Crystal record: MnGeO3 (R-3)

The starting structure is Materials Project mp-20798.

Method
VASP relaxed the atoms and the lattice in PBE+U, with PBE PAW potentials (O, Mn_pv, Ge_d), a 520 eV cutoff, Gaussian smearing of 0.05 eV, U = 3.9 eV on Mn d and 6×6×6 k-points along the computed cell's own vectors. r2SCAN was run once at that geometry, with no U, from the same starting spins. The spins are collinear and spin–orbit coupling is left out, so no moment has an orbital part. An atom's moment is the part within a sphere round it, so the atoms' moments needn't add up to the cell's. In a test, such moments on V to Ni lay typically 0.2 to 0.4 μB from measured ordered moments. In a test, a search of spin orders like the one below ended with antiparallel spins for three in four known antiferromagnets, and with parallel ones for seven in eight ferromagnets.

Computing times, on virtual CPUs of a shared server
Method | k-points | Work | Runs | Total CPU time
PBE+U (VASP) | 6×6×6 | 1 cell of 10 atoms, relaxed | 7 | 50 min
r2SCAN (VASP) | 6×6×6 | 1 cell of 10 atoms, fixed geometry | 1 | 11 min
A total includes any relaxation, mostly from another method's geometry, and further runs for band edges, spin states, other properties or references, whose cells and meshes can differ.

The PBE+U formation energy is against the pure elements, each relaxed by the same method but with no U on Mn. It includes the fitted corrections of Wang et al. (2021) that the Materials Project uses: −0.687 eV for each O and −1.668 eV for each Mn. In a test on known compounds, such values lay typically 0.05 eV per atom from measured enthalpies, and over 0.18 in one case of ten. It doesn't show whether the crystal is stable against other compounds.

Structure
The crystal is trigonal (R-3). Its 10-atom cell in extended XYZ format, in Å:
10
Lattice="2.5468 1.4704 4.8534 -2.5468 1.4704 4.8534 0 -2.9408 4.8534" pbc="T T T"
O 1.914 0.061 8.363
O -1.01 1.628 8.363
O -0.905 -1.688 8.363
O -1.914 -0.061 6.198
O 1.01 -1.628 6.198
O 0.905 1.688 6.198
Mn 0 0 9.276
Mn 0 0 5.285
Ge 0 0 2.282
Ge 0 0 12.278

Spin moments in μB, in the same order of atoms:
PBE+U: 0.00 0.00 0.00 0.00 0.00 0.00 4.61 −4.61 0.01 −0.01
r2SCAN: 0.01 0.01 0.01 −0.01 −0.01 −0.01 4.53 −4.53 0.01 −0.01

Results
Property | Method and value
Net spin moment of the 10-atom cell | PBE+U gives 0.00 μB, r2SCAN gives 0.00 μB
Formation energy | PBE+U gives −2.103 eV/atom
Volume | PBE+U gives 10.90 Å³ per atom

In PBE+U the state given has antiparallel spins that cancel, and a gap at the computed k-points. Its spins started with sizes of 5 μB on Mn. The crystal was first relaxed from a start with parallel spins, and two other patterns of signs were then tried at that geometry. The lower lay 41 meV per atom of Mn below the first state, so it was relaxed in its turn and is the one given. The first had parallel spins, with a net moment of 10.00 μB for this cell. An order that wasn't tried may lie lower. The relaxation kept the symmetry of the atoms and their starting spins. Any distortions of under 0.02 Å were then averaged out.

Experiment
The measured lattice constant a is 5.0148 Å (Ross et al., 1991), while PBE+U gives 5.094 Å. The measured lattice constant c is 14.324 Å (Ross et al., 1991), while PBE+U gives 14.560 Å. The measured ordered moment of Mn is 4.6 μB at 4 K (Tsuzuki et al., 1974; it includes the orbital moment), while PBE+U gives 4.61 μB.